Relaxed structures: YSc2In2N5

In YSc2In2N5, every In atom was replaced by Al or Ga. Each began in the structure of YSc2In2N5, and the atoms and the lattice relaxed within its symmetry.

YSc2In2N5 (R-3m), relaxed in PBEsol:
{"group": "R-3m", "cell": {"a": 3.295, "c": 39.316}, "sites": [["In", "6c", 0, 0, 0.0976], ["N", "3a", 0, 0, 0], ["N", "6c", 0, 0, 0.2016], ["N", "6c", 0, 0, 0.3965], ["Sc", "6c", 0, 0, 0.301], ["Y", "3b", 0, 0, 0.5]]}

YSc2Ga2N5 (R-3m), relaxed in PBEsol:
{"group": "R-3m", "cell": {"a": 3.184, "c": 37.756}, "sites": [["Ga", "6c", 0, 0, 0.0983], ["N", "3a", 0, 0, 0], ["N", "6c", 0, 0, 0.2042], ["N", "6c", 0, 0, 0.4006], ["Sc", "6c", 0, 0, 0.2992], ["Y", "3b", 0, 0, 0.5]]}

YSc2Ga2N5 (R-3m), held on the lattice of YSc2In2N5, relaxed in PBEsol:
{"group": "R-3m", "cell": {"a": 3.295, "c": 39.316}, "sites": [["Ga", "6c", 0, 0, 0.0985], ["N", "3a", 0, 0, 0], ["N", "6c", 0, 0, 0.2036], ["N", "6c", 0, 0, 0.4003], ["Sc", "6c", 0, 0, 0.2993], ["Y", "3b", 0, 0, 0.5]]}
